Relaxed structures: Ti4As3

One point defect at a time was put into Ti4As3: As-on-Ti antisite; Ti interstitial; As interstitial. The perfect cell has 28 atoms. Its lattice was held, and the atoms relaxed.

Ti4As3 (I-43d), relaxed in r2SCAN:
{"group": "I-43d", "cell": {"a": 7.663}, "sites": [["As", "12b", 0, 0.25, 0.875], ["Ti", "16c", 0.0748, 0.4252, 0.5748]]}

Ti4As3 (I-43d), relaxed in PBEsol:
{"group": "I-43d", "cell": {"a": 7.591}, "sites": [["As", "12b", 0, 0.25, 0.875], ["Ti", "16c", 0.0745, 0.4255, 0.5745]]}

A neutral As-on-Ti antisite in Ti4As3 (I-43d), 28-atom cell, relaxed in r2SCAN:
{"group": "R3", "cell": {"a": 10.836, "c": 13.272}, "sites": [["As", "3a", 0, 0, 0.8524], ["As", "9b", 0.0383, 0.83, 0.2075], ["As", "9b", 0.0427, 0.2091, 0.4592], ["As", "9b", 0.0446, 0.2257, 0.9652], ["As", "9b", 0.05, 0.8357, 0.7011], ["Ti", "3a", 0, 0, 0.0686], ["Ti", "3a", 0, 0, 0.3243], ["Ti", "3a", 0, 0, 0.5736], ["Ti", "9b", 0.1135, 0.7294, 0.0599], ["Ti", "9b", 0.1156, 0.3865, 0.8083], ["Ti", "9b", 0.1213, 0.3829, 0.3079], ["Ti", "9b", 0.133, 0.7278, 0.5512]]}

A neutral As-on-Ti antisite in Ti4As3 (I-43d), 28-atom cell, relaxed in PBEsol:
{"group": "R3", "cell": {"a": 10.736, "c": 13.148}, "sites": [["As", "3a", 0, 0, 0.8506], ["As", "9b", 0.0383, 0.8301, 0.2075], ["As", "9b", 0.0418, 0.2089, 0.4588], ["As", "9b", 0.0447, 0.2252, 0.9645], ["As", "9b", 0.0498, 0.8377, 0.7024], ["Ti", "3a", 0, 0, 0.0689], ["Ti", "3a", 0, 0, 0.3241], ["Ti", "3a", 0, 0, 0.5725], ["Ti", "9b", 0.1128, 0.7288, 0.06], ["Ti", "9b", 0.1159, 0.3864, 0.808], ["Ti", "9b", 0.122, 0.3828, 0.3078], ["Ti", "9b", 0.131, 0.7293, 0.5523]]}

A neutral Ti interstitial in Ti4As3 (I-43d), 28-atom cell, relaxed in r2SCAN:
{"group": "P-4", "cell": {"a": 7.663, "c": 7.663}, "sites": [["As", "1a", 0, 0, 0], ["As", "1d", 0.5, 0.5, 0.5], ["As", "2g", 0, 0.5, 0.7443], ["As", "4h", 0.1312, 0.7374, 0.3714], ["As", "4h", 0.2501, 0.3805, 0.1209], ["Ti", "1b", 0, 0, 0.5], ["Ti", "4h", 0.0781, 0.6724, 0.0472], ["Ti", "4h", 0.0787, 0.8124, 0.7389], ["Ti", "4h", 0.1763, 0.4092, 0.4484], ["Ti", "4h", 0.3252, 0.4282, 0.7964]]}

A neutral Ti interstitial in Ti4As3 (I-43d), 28-atom cell, relaxed in PBEsol:
{"group": "P-4", "cell": {"a": 7.591, "c": 7.591}, "sites": [["As", "1a", 0, 0, 0], ["As", "1d", 0.5, 0.5, 0.5], ["As", "2g", 0, 0.5, 0.7436], ["As", "4h", 0.1323, 0.7368, 0.3718], ["As", "4h", 0.2506, 0.3802, 0.1203], ["Ti", "1b", 0, 0, 0.5], ["Ti", "4h", 0.0769, 0.6724, 0.0487], ["Ti", "4h", 0.0778, 0.8123, 0.7378], ["Ti", "4h", 0.1756, 0.4092, 0.4469], ["Ti", "4h", 0.3244, 0.4287, 0.7963]]}

A neutral As interstitial in Ti4As3 (I-43d), 28-atom cell, relaxed in r2SCAN:
29
Lattice="-7.6626 0 0 0 -7.6626 0 0 0 7.6626" pbc="T T T"
As -5.694 -0.763 0.005
As -1.786 -2.977 0.054
As -4.889 -5.008 0.342
Ti -4.33 -2.787 0.436
Ti -3.032 -0.797 0.536
Ti -6.628 -6.368 1.339
As -3.164 -6.211 1.318
Ti -1.126 -5.012 1.59
As -6.734 -3.711 1.968
As -0.934 -0.087 1.959
Ti -6.311 -1.331 2.465
Ti -1.393 -2.518 2.644
Ti -4.283 -4.562 2.937
As -3.853 -1.971 2.91
Ti -3.105 -7.249 3.507
As -5.655 -6.737 3.634
As -1.919 -4.823 4.053
Ti -7.026 -4.447 4.343
Ti -0.461 -7.139 4.405
As -7.651 -1.966 4.837
Ti -5.21 -1.333 5.208
Ti -2.521 -2.467 5.277
As -4.761 -3.829 5.504
As -2.883 -0.004 5.866
Ti -5.439 -6.403 6.073
Ti -2.737 -5.212 6.557
As -0.18 -5.732 6.665
Ti -6.929 -3.282 7.058
Ti -0.473 -0.635 7.08

A neutral As interstitial in Ti4As3 (I-43d), 28-atom cell, relaxed in PBEsol:
29
Lattice="-7.5912 0 0 0 -7.5912 0 0 0 7.5912" pbc="T T T"
As -1.742 -2.951 0.049
As -5.63 -0.763 0.009
As -4.886 -4.934 0.303
Ti -4.24 -2.763 0.455
Ti -3.009 -0.786 0.536
Ti -6.564 -6.309 1.326
As -3.171 -6.149 1.3
Ti -1.132 -4.978 1.58
As -6.668 -3.691 1.95
As -0.939 -0.08 1.943
Ti -6.26 -1.329 2.44
Ti -1.385 -2.496 2.609
Ti -4.253 -4.509 2.918
As -3.82 -1.952 2.903
Ti -3.083 -7.179 3.472
As -5.604 -6.68 3.593
As -1.905 -4.781 4.021
Ti -6.962 -4.401 4.306
Ti -0.453 -7.073 4.362
As -7.579 -1.948 4.787
Ti -2.488 -2.442 5.231
Ti -5.16 -1.324 5.156
As -4.705 -3.797 5.451
As -2.85 -0.005 5.814
Ti -5.379 -6.355 6.007
Ti -2.71 -5.167 6.501
As -0.179 -5.671 6.599
Ti -6.852 -3.245 6.997
Ti -0.466 -0.622 7.02
